Computed properties of Zr2Si2SO (P4mm)

Zr2Si2SO was built from Zr2Ge2SO (P4mm; itself made from ZrSiS by substitution) by replacing Ge by Si.

Quantum ESPRESSO relaxed the cell in PBE, with GBRV 1.5 ultrasoft PBE pseudopotentials, cutoffs of 60 Ry for the orbitals and 480 Ry for the density, and Gaussian smearing of 0.1 eV. A copy was also relaxed with the machine-learned potential MACE-MPA-0 and PBEsol (our DFT code).

Computing times, on virtual CPUs of a shared Intel Xeon (Granite Rapids) server
Method | k-points | One run
PBE (Quantum ESPRESSO) | 10×10×5 | not given
PBEsol (our DFT code) | 10×10×5 | 14 s on 1 CPU
r2SCAN (VASP) | 10×10×5 | not given
HSE06 (our DFT code) | 6×6×3 | 2.8 min on 1 CPU
MACE-MPA-0 | n/a | under 1 s on 1 CPU
One run is the wall time to compute the 6-atom cell from scratch, at fixed geometry with those k-points, plus any analysis of its bands, orbitals and charges, which differs between methods.

A machine-learned potential finds that this structure, once disturbed, distorts and gains at least 8 meV per atom. The density of states is a broadened average over interpolated bands, and can be 20% or more from the value at the Fermi level itself. The orbitals' densities at the program's own Fermi level add up to more than the PBE density of states. Two such values in three are over 10% too low, and some by half. The formation energy's elemental references include the S8 molecule.

The crystal is tetragonal (P4mm). Its primitive cell in POSCAR format:
Zr2Si2SO
1.0
3.3736 0 0
0 3.3736 0
0 0 8.2608
O S Si Zr
1 1 2 2
Direct
0.5 0.5 0.6591
0 0 0.3864
0 0.5 0.9906
0.5 0 0.9906
0 0 0.7165
0.5 0.5 0.2569

At 0 K, PBE in our DFT code finds no imaginary vibration at the zone centre, though MACE-MPA-0 finds it unstable, with imaginary vibration at the zone centre (down to 131i cm⁻¹).

Property | PBE | MACE-MPA-0 | PBEsol
Formation energy (eV/atom) | −1.396 | −1.381 | −1.489
Volume per atom (Å³) | 15.67 | 15.46 | 15.18
Density of states at E_F (states/eV per atom) | 0.10 | n/a | 0.09
Highest phonon at Γ (cm⁻¹) | n/a | 425 | n/a

It has no band gap in PBE, and the states at the Fermi level are mainly Zr d and Si p.